Relaxed structures: Ru3Pt2

One point defect at a time was put into Ru3Pt2: Pt vacancy; Ru-on-Pt antisite. The perfect cell has 25 atoms. Its lattice was held, and the atoms relaxed.

Ru3Pt2 (I4/mmm), relaxed in r2SCAN (VASP):
{"group": "I4/mmm", "cell": {"a": 2.707, "c": 19.469}, "sites": [["Pt", "4e", 0, 0, 0.4002], ["Ru", "2a", 0, 0, 0], ["Ru", "4e", 0, 0, 0.2057]]}

Ru3Pt2 (I4/mmm), relaxed in PBEsol (VASP):
{"group": "I4/mmm", "cell": {"a": 2.692, "c": 19.313}, "sites": [["Pt", "4e", 0, 0, 0.4001], ["Ru", "2a", 0, 0, 0], ["Ru", "4e", 0, 0, 0.2054]]}

Ru3Pt2 (I4/mmm), relaxed in GAM (VASP):
{"group": "I4/mmm", "cell": {"a": 2.722, "c": 19.516}, "sites": [["Pt", "4e", 0, 0, 0.3995], ["Ru", "2a", 0, 0, 0], ["Ru", "4e", 0, 0, 0.205]]}

A neutral Pt vacancy in Ru3Pt2 (I4/mmm), 25-atom cell, relaxed in r2SCAN (VASP):
{"group": "I4", "cell": {"a": 6.052, "c": 19.469}, "sites": [["Pt", "2a", 0, 0, 0.3997], ["Pt", "8c", 0.098, 0.2993, 0.8994], ["Pt", "8c", 0.1006, 0.3049, 0.7007], ["Ru", "2a", 0, 0, 0.0081], ["Ru", "2a", 0, 0, 0.5947], ["Ru", "2a", 0, 0, 0.7988], ["Ru", "8c", 0.0984, 0.2887, 0.2977], ["Ru", "8c", 0.0992, 0.3002, 0.5063], ["Ru", "8c", 0.1009, 0.3029, 0.0956]]}

A neutral Pt vacancy in Ru3Pt2 (I4/mmm), 25-atom cell, relaxed in PBEsol (VASP):
{"group": "I4", "cell": {"a": 6.019, "c": 19.313}, "sites": [["Pt", "2a", 0, 0, 0.7996], ["Pt", "8c", 0.0983, 0.2994, 0.2995], ["Pt", "8c", 0.1016, 0.3048, 0.1005], ["Ru", "2a", 0, 0, 0.1988], ["Ru", "2a", 0, 0, 0.4073], ["Ru", "2a", 0, 0, 0.9951], ["Ru", "8c", 0.0983, 0.2905, 0.6979], ["Ru", "8c", 0.0991, 0.3003, 0.906], ["Ru", "8c", 0.1008, 0.3022, 0.4959]]}

A neutral Pt vacancy in Ru3Pt2 (I4/mmm), 25-atom cell, relaxed in GAM (VASP):
{"group": "I4", "cell": {"a": 6.087, "c": 19.516}, "sites": [["Pt", "2a", 0, 0, 0.8004], ["Pt", "8c", 0.0993, 0.2994, 0.3003], ["Pt", "8c", 0.1057, 0.3048, 0.0996], ["Ru", "2a", 0, 0, 0.1988], ["Ru", "2a", 0, 0, 0.4061], ["Ru", "2a", 0, 0, 0.9957], ["Ru", "8c", 0.0987, 0.2999, 0.9055], ["Ru", "8c", 0.0989, 0.2947, 0.6987], ["Ru", "8c", 0.1006, 0.3016, 0.4957]]}

A neutral Ru-on-Pt antisite in Ru3Pt2 (I4/mmm), 25-atom cell, relaxed in r2SCAN (VASP):
{"group": "I4", "cell": {"a": 6.052, "c": 19.469}, "sites": [["Pt", "2a", 0, 0, 0.4002], ["Pt", "8c", 0.1018, 0.2997, 0.8996], ["Pt", "8c", 0.1044, 0.3013, 0.7002], ["Ru", "2a", 0, 0, 0.0058], ["Ru", "2a", 0, 0, 0.2039], ["Ru", "2a", 0, 0, 0.5946], ["Ru", "2a", 0, 0, 0.7995], ["Ru", "8c", 0.0986, 0.2969, 0.2982], ["Ru", "8c", 0.0994, 0.3, 0.5059], ["Ru", "8c", 0.0995, 0.2976, 0.0951]]}

A neutral Ru-on-Pt antisite in Ru3Pt2 (I4/mmm), 25-atom cell, relaxed in PBEsol (VASP):
{"group": "I4", "cell": {"a": 6.019, "c": 19.313}, "sites": [["Pt", "2a", 0, 0, 0.8002], ["Pt", "8c", 0.1017, 0.2997, 0.2997], ["Pt", "8c", 0.1044, 0.3013, 0.1002], ["Ru", "2a", 0, 0, 0.1995], ["Ru", "2a", 0, 0, 0.4054], ["Ru", "2a", 0, 0, 0.6033], ["Ru", "2a", 0, 0, 0.995], ["Ru", "8c", 0.0988, 0.297, 0.6983], ["Ru", "8c", 0.0995, 0.2999, 0.9055], ["Ru", "8c", 0.0995, 0.2977, 0.4954]]}

A neutral Ru-on-Pt antisite in Ru3Pt2 (I4/mmm), 25-atom cell, relaxed in GAM (VASP):
{"group": "I4", "cell": {"a": 6.087, "c": 19.516}, "sites": [["Pt", "2a", 0, 0, 0.8006], ["Pt", "8c", 0.1015, 0.2998, 0.3002], ["Pt", "8c", 0.1045, 0.3013, 0.0996], ["Ru", "2a", 0, 0, 0.1994], ["Ru", "2a", 0, 0, 0.4051], ["Ru", "2a", 0, 0, 0.6017], ["Ru", "2a", 0, 0, 0.9954], ["Ru", "8c", 0.0987, 0.2972, 0.6984], ["Ru", "8c", 0.0993, 0.2975, 0.4959], ["Ru", "8c", 0.0997, 0.2999, 0.9052]]}
